Computed properties of Pt3Cu2Hg3 (P4mm)

The starting structure is that of NiAu3 (Pm-3m), with Ni replaced by Cu and Au replaced by equal parts of Pt and Hg in one ordered arrangement.

Structure relaxed by PBEsol in the program VASP. Relaxed separately: the machine-learned potential PET-MAD-S 1.6.

Computing times, on virtual CPUs of a shared server
Method | k-points | One run
PBEsol (VASP) | 10×10×5 | 2.7 min on 4 CPUs
PET-MAD-S 1.6 | n/a | under 1 s on 1 CPU
One run is the wall time to compute the 8-atom cell from scratch, at fixed geometry with those k-points, plus any analysis of its bands, orbitals and charges, which differs between methods.

A machine-learned potential finds that this structure, once disturbed, distorts and gains at least 10 meV per atom. The density of states is a broadened average over interpolated bands, and can be 20% or more from the value at the Fermi level itself.

data_Pt3Cu2Hg3
_symmetry_space_group_name_H-M 'P4mm'
_symmetry_Int_Tables_number 99
_cell_length_a 4.059
_cell_length_b 4.059
_cell_length_c 7.876
_cell_angle_alpha 90
_cell_angle_beta 90
_cell_angle_gamma 90
loop_
_atom_site_label
_atom_site_fract_x
_atom_site_fract_y
_atom_site_fract_z
Cu1 0 0 0.9621
Cu2 0 0 0.5254
Pt1 0 0.5 0.7417
Pt2 0.5 0.5 0.5118
Hg1 0 0.5 0.265
Hg2 0.5 0.5 0.9874

Property | Method and value
Formation energy (eV/atom) | PBEsol gives 0.033, PET-MAD-S 1.6 gives 0.050
Volume per atom (Å³) | PBEsol gives 16.22, PET-MAD-S 1.6 gives 16.73
Density of states at E_F (states/eV per atom) | PBEsol gives 0.36

It has no band gap in PBEsol.

At 0 K, PET-MAD-S 1.6 finds almost no stiffness against one strain. In PBEsol it is unstable against its elements.